Relaxed structures: LaAg4Zn8

One point defect at a time was put into LaAg4Zn8: Zn interstitial; C interstitial. The perfect cell has 26 atoms. Its lattice was held, and the atoms relaxed.

LaAg4Zn8 (C2/m), relaxed in PBEsol:
{"group": "C2/m", "cell": {"a": 10.499, "b": 8.999, "c": 5.408, "beta": 121.0}, "sites": [["Ag", "4e", 0.25, 0.25, 0], ["Ag", "4f", 0.25, 0.25, 0.5], ["La", "2a", 0, 0, 0], ["Zn", "4g", 0, 0.3574, 0], ["Zn", "4h", 0, 0.2189, 0.5], ["Zn", "4i", 0.1425, 0.5, 0.646], ["Zn", "4i", 0.2191, 0, 0.7203]]}

LaAg4Zn8 (C2/m), relaxed in r2SCAN:
{"group": "C2/m", "cell": {"a": 10.588, "b": 9.072, "c": 5.458, "beta": 121.03}, "sites": [["Ag", "4e", 0.25, 0.25, 0], ["Ag", "4f", 0.25, 0.25, 0.5], ["La", "2a", 0, 0, 0], ["Zn", "4g", 0, 0.3588, 0], ["Zn", "4h", 0, 0.2215, 0.5], ["Zn", "4i", 0.1411, 0.5, 0.6351], ["Zn", "4i", 0.2216, 0, 0.7203]]}

A neutral Zn interstitial in LaAg4Zn8 (C2/m), 26-atom cell, relaxed in PBEsol:
27
Lattice="-4.4995 -4.4995 -2.7038 4.4995 -4.4995 -2.7038 4.4995 -4.4995 8.1115" pbc="T T T"
Zn 1.846 -9.007 -2.88
Zn -0.072 -7.136 -2.689
Zn -1.399 -4.471 -2.545
Zn 1.19 -4.539 -2.471
Ag 2.139 -6.809 -1.357
Zn 3.196 -9.175 -0.777
Zn 4.422 -6.394 -0.226
Zn -0.066 -5.928 -0.083
Zn 2.503 -4.51 -0.138
Zn -0.081 -3.194 -0.065
Ag 2.203 -2.238 1.249
Ag 2.479 -10.765 1.299
Zn 2.206 -6.818 1.274
Ag 4.284 -8.499 1.444
Zn 1.248 -4.559 2.064
Zn -0.062 -7.246 2.447
La 4.457 -4.64 2.469
La 4.411 -13.31 2.767
Zn 2.038 -8.723 3.012
Zn 6.745 -8.752 3.082
Zn 4.404 -10.144 3.408
Zn 4.458 -7.541 3.834
Ag 2.099 -2.465 3.949
Ag 1.896 -6.249 4.012
Zn 4.391 -5.72 5.448
Ag 2.299 -6.69 6.718
Ag 6.509 -6.706 6.663

A neutral Zn interstitial in LaAg4Zn8 (C2/m), 26-atom cell, relaxed in r2SCAN:
27
Lattice="-4.536 -4.536 -2.7292 4.536 -4.536 -2.7292 4.536 -4.536 8.1875" pbc="T T T"
Zn 1.879 -9.089 -2.913
Zn -0.073 -7.189 -2.712
Zn 1.191 -4.583 -2.476
Zn -1.4 -4.518 -2.548
Ag 2.163 -6.877 -1.379
Zn 3.234 -9.262 -0.794
Zn 4.458 -6.471 -0.242
Zn -0.059 -5.977 -0.097
Zn 2.509 -4.556 -0.146
Zn -0.08 -3.242 -0.064
Ag 2.513 -10.844 1.311
Zn 2.217 -6.875 1.277
Ag 2.22 -2.27 1.257
Ag 4.314 -8.564 1.466
Zn 1.239 -4.606 2.068
Zn -0.057 -7.301 2.453
La 4.492 -4.69 2.47
La 4.449 -13.408 2.799
Zn 2.062 -8.777 3.051
Zn 6.789 -8.813 3.128
Zn 4.436 -10.189 3.484
Zn 4.491 -7.599 3.896
Ag 1.899 -6.277 4.049
Ag 2.122 -2.499 3.982
Zn 4.425 -5.738 5.487
Ag 6.547 -6.752 6.721
Ag 2.33 -6.743 6.773

A neutral C interstitial in LaAg4Zn8 (C2/m), 26-atom cell, relaxed in PBEsol:
27
Lattice="-4.4995 -4.4995 -2.7038 4.4995 -4.4995 -2.7038 4.4995 -4.4995 8.1115" pbc="T T T"
Zn 2.009 -9 -2.72
Zn 0 -6.965 -2.649
Ag -2.241 -6.743 -1.374
Ag 2.241 -6.743 -1.374
Zn 3.213 -9.019 -0.06
Zn 4.5 -6.537 -0.125
Zn 0 -3.22 -0.102
Zn 2.49 -4.5 -0.017
La 0 -8.989 0.097
Zn 0 -5.777 0.068
Ag 2.258 -11.239 1.328
Ag 2.36 -6.74 1.333
Ag 6.639 -6.74 1.333
Zn 4.5 -10.277 2.594
Zn 0 -6.909 2.61
Zn 1.287 -4.519 2.643
C 0 -8.996 2.68
Zn 2.101 -8.998 2.69
Zn 4.5 -7.723 2.808
Ag 2.341 -11.275 4.029
Ag 6.658 -11.275 4.029
Ag 2.242 -6.74 4.032
Zn 3.213 -8.981 5.394
Zn 5.786 -8.981 5.394
Zn 4.5 -6.585 5.443
Zn 2.398 -4.499 5.393
La 4.5 -4.509 7.968
